Monoclinic Cu4HfGeO8 from first principles

This crystal was derived from Zn4SnGeO8 (C2/m; itself made from Zn2SnO4 by substitution) by replacing Sn by Hf, then replacing Zn by Cu.

Method
We optimised the atoms and lattice with plane-wave r2SCAN in VASP, keeping the symmetry. For comparison we relaxed it with PBEsol (Quantum ESPRESSO) and the machine-learned potential SevenNet-l3i5.

Computing times, on virtual CPUs of a shared Intel Xeon server
Method | k-points | One run
r2SCAN (VASP) | 6×6×6 | not given
PBEsol (Quantum ESPRESSO) | 6×6×6 | 5.4 min on 16 CPUs
SevenNet-l3i5 | n/a | 1.5 s on 1 CPU
One run is the wall time to compute the 14-atom cell from scratch, at fixed geometry with those k-points, plus any analysis of its bands, orbitals and charges, which differs between methods.

r2SCAN often misses the gap of magnetic compounds like this one. Bulk Cu4HfGeO8 was computed with parallel spins. At its relaxed geometry under PBEsol, one antiparallel start ends about 25 meV per magnetic atom higher, and no other order was tried. A review of the runs doubts the spin moment per atom from PBEsol (SIESTA), as the run may have ended in a false, metastable or unconverged electronic or spin state.

Structure
data_Cu4HfGeO8
_symmetry_space_group_name_H-M 'C2/m'
_symmetry_Int_Tables_number 12
_cell_length_a 10.397
_cell_length_b 5.917
_cell_length_c 6.048
_cell_angle_alpha 90
_cell_angle_beta 125.39
_cell_angle_gamma 90
loop_
_atom_site_label
_atom_site_fract_x
_atom_site_fract_y
_atom_site_fract_z
O1 0.7238 0 0.2088
O2 0.2583 0 0.2305
O3 0.4977 0.2239 0.2319
Cu1 0.1381 0 0.386
Cu2 0.25 0.25 0
Ge1 0 0.5 0
Hf1 0 0.5 0.5

Properties
Property | Method and value
Formation energy (eV/atom) | r2SCAN gives −1.534, PBEsol gives −1.350, SevenNet-l3i5 gives −1.316
Spin moment per atom (μB) | r2SCAN gives 0.29, PBEsol gives 0.27
Volume per atom (Å³) | r2SCAN gives 10.83, PBEsol gives 10.74, SevenNet-l3i5 gives 11.22
Bulk modulus (GPa) | SevenNet-l3i5 gives 125

It has no band gap in r2SCAN, and the states at the Fermi level are mainly Cu d and O p. Local-orbital PBEsol in the program SIESTA disagrees on the spin moment per atom, giving 0.00 μB.

Stability
At 0 K, SevenNet-l3i5 finds no imaginary vibration at the zone centre.